Relaxed structures: Ge4Sn2S3Te3

In Ge4Sn2S3Te3, every Ge atom was replaced by Mg or Hg. Each began in the structure of Ge4Sn2S3Te3, and the atoms and the lattice relaxed within its symmetry.

Ge4Sn2S3Te3 (P3m1), unstable to distortion according to a learned potential, relaxed in PBEsol (VASP):
{"group": "P3m1", "cell": {"a": 4.052, "c": 20.328}, "sites": [["Ge", "1a", 0, 0, 0.7322], ["Ge", "1b", "1/3", "2/3", 0.4499], ["Ge", "1c", "2/3", "1/3", 0.0739], ["Ge", "1c", "2/3", "1/3", 0.5909], ["S", "1a", 0, 0, 0.5085], ["S", "1a", 0, 0, 0.9921], ["S", "1b", "1/3", "2/3", 0.6504], ["Sn", "1a", 0, 0, 0.2632], ["Sn", "1b", "1/3", "2/3", 0.9215], ["Te", "1b", "1/3", "2/3", 0.1517], ["Te", "1c", "2/3", "1/3", 0.3554], ["Te", "1c", "2/3", "1/3", 0.8106]]}

Mg4Sn2S3Te3 (P3m1), relaxed in PBEsol (VASP):
{"group": "P3m1", "cell": {"a": 4.012, "c": 20.153}, "sites": [["Mg", "1a", 0, 0, 0.725], ["Mg", "1b", "1/3", "2/3", 0.4447], ["Mg", "1c", "2/3", "1/3", 0.0665], ["Mg", "1c", "2/3", "1/3", 0.5846], ["S", "1a", 0, 0, 0.0025], ["S", "1a", 0, 0, 0.5174], ["S", "1b", "1/3", "2/3", 0.658], ["Sn", "1a", 0, 0, 0.2567], ["Sn", "1b", "1/3", "2/3", 0.914], ["Te", "1b", "1/3", "2/3", 0.1563], ["Te", "1c", "2/3", "1/3", 0.3599], ["Te", "1c", "2/3", "1/3", 0.8142]]}

Hg4Sn2S3Te3 (P3m1), unstable to distortion according to a learned potential, relaxed in PBEsol (VASP):
{"group": "P3m1", "cell": {"a": 4.117, "c": 20.105}, "sites": [["Hg", "1a", 0, 0, 0.7286], ["Hg", "1b", "1/3", "2/3", 0.4433], ["Hg", "1c", "2/3", "1/3", 0.069], ["Hg", "1c", "2/3", "1/3", 0.5859], ["S", "1a", 0, 0, 0.5108], ["S", "1a", 0, 0, 0.9944], ["S", "1b", "1/3", "2/3", 0.662], ["Sn", "1a", 0, 0, 0.2551], ["Sn", "1b", "1/3", "2/3", 0.9171], ["Te", "1b", "1/3", "2/3", 0.1618], ["Te", "1c", "2/3", "1/3", 0.3461], ["Te", "1c", "2/3", "1/3", 0.8259]]}
